Computed properties of In5AsSb4 (P4/mmm)

The starting structure is that of InSb (Pm-3m), with 1/5 of the Sb replaced by As in one ordered arrangement.

Structure relaxed by LDA in our DFT code. Also run on that structure: LAK (VASP). Relaxed separately: the machine-learned potential PET-OMAD-S.

Computing times, on virtual CPUs of a shared Intel Xeon (Granite Rapids) server
Method | k-points | One run
LDA (our DFT code) | 9×9×2 | 1.9 min on 1 CPU
LAK (VASP) | 9×9×2 | not given
PET-OMAD-S | n/a | under 1 s on 1 CPU
One run is the wall time to compute the 10-atom cell from scratch, at fixed geometry with those k-points, plus any analysis of its bands, orbitals and charges, which differs between methods.

A machine-learned potential finds that this structure, once disturbed, distorts and gains at least 117 meV per atom. The density of states is a broadened average over interpolated bands, and can be 20% or more from the value at the Fermi level itself.

Tetragonal, P4/mmm (No. 123), with a = 3.835 Å, c = 16.620 Å
As 1c (1/2, 1/2, 0)
In 2g (0, 0, 0.0906), 2g (0, 0, 0.2955), 1b (0, 0, 1/2)
Sb 2h (1/2, 1/2, 0.1925), 2h (1/2, 1/2, 0.3968)

Method | Formation energy (eV/atom) | Volume per atom (Å³) | Density of states at E_F (states/eV per atom)
LDA | 0.098 | 24.44 | 0.51
PET-OMAD-S | 0.083 | 25.30 | n/a
LAK | n/a | n/a | 0.44

It has no band gap in LDA, and the states at the Fermi level are mainly Sb p and In p. With 12×12×3 k-points in place of 9×9×2, LDA gives a density of states at E_F of 0.57 states/eV per atom. Local-orbital PBE in the program CP2K disagrees on the volume per atom, giving 27.41 Å³.

At 0 K, PET-OMAD-S finds it unstable, with imaginary vibration at the zone centre (down to 26i cm⁻¹). In LDA it is unstable against its elements.